Relaxed structures: CuAlCl2Br2

A uniaxial stress strained CuAlCl2Br2 along [010]. Positive strain is tensile. Indices refer to the conventional cell of the ordered crystal (Cm). The atoms and the rest of the lattice relaxed, so that the only stress is the imposed one.

CuAlCl2Br2 (Cm), -2% uniaxial strain along [010], relaxed in PBE+D3(BJ) (VASP):
{"group": "Cm", "cell": {"a": 12.081, "b": 3.505, "c": 6.586, "beta": 98.33}, "sites": [["Al", "2a", 0.4883, 0, 0.4902], ["Br", "2a", 0.1047, 0.5, 0.8358], ["Br", "2a", 0.1232, 0, 0.3854], ["Cl", "2a", 0.3777, 0.5, 0.5912], ["Cl", "2a", 0.3905, 0, 0.1669], ["Cu", "2a", 0.0156, 0, 0.0304]]}

CuAlCl2Br2 (Cm), -1% uniaxial strain along [010], relaxed in PBE+D3(BJ) (VASP):
{"group": "Cm", "cell": {"a": 12.063, "b": 3.54, "c": 6.569, "beta": 98.59}, "sites": [["Al", "2a", 0.4878, 0, 0.4899], ["Br", "2a", 0.1044, 0.5, 0.8371], ["Br", "2a", 0.1229, 0, 0.387], ["Cl", "2a", 0.3776, 0.5, 0.5901], ["Cl", "2a", 0.3904, 0, 0.1656], ["Cu", "2a", 0.0169, 0, 0.0303]]}

CuAlCl2Br2 (Cm), +1% uniaxial strain along [010], relaxed in PBE+D3(BJ) (VASP):
{"group": "Cm", "cell": {"a": 12.033, "b": 3.612, "c": 6.534, "beta": 99.22}, "sites": [["Al", "2a", 0.4864, 0, 0.4891], ["Br", "2a", 0.1039, 0.5, 0.8397], ["Br", "2a", 0.122, 0, 0.3903], ["Cl", "2a", 0.3775, 0.5, 0.5883], ["Cl", "2a", 0.3898, 0, 0.163], ["Cu", "2a", 0.0203, 0, 0.0296]]}

CuAlCl2Br2 (Cm), +2% uniaxial strain along [010], relaxed in PBE+D3(BJ) (VASP):
{"group": "Cm", "cell": {"a": 12.02, "b": 3.648, "c": 6.516, "beta": 99.7}, "sites": [["Al", "2a", 0.4857, 0, 0.4887], ["Br", "2a", 0.1039, 0.5, 0.8414], ["Br", "2a", 0.1216, 0, 0.3924], ["Cl", "2a", 0.3774, 0.5, 0.5872], ["Cl", "2a", 0.3892, 0, 0.1613], ["Cu", "2a", 0.0222, 0, 0.029]]}

CuAlCl2Br2 (Cm), +2% uniaxial strain along [010], other dimensions held, relaxed in PBE+D3(BJ) (VASP):
{"group": "Cm", "cell": {"a": 12.049, "b": 3.648, "c": 6.553, "beta": 98.9}, "sites": [["Al", "2a", 0.4852, 0, 0.4885], ["Br", "2a", 0.1022, 0.5, 0.8378], ["Br", "2a", 0.1211, 0, 0.3902], ["Cl", "2a", 0.3772, 0.5, 0.5882], ["Cl", "2a", 0.3904, 0, 0.1646], ["Cu", "2a", 0.0239, 0, 0.0306]]}
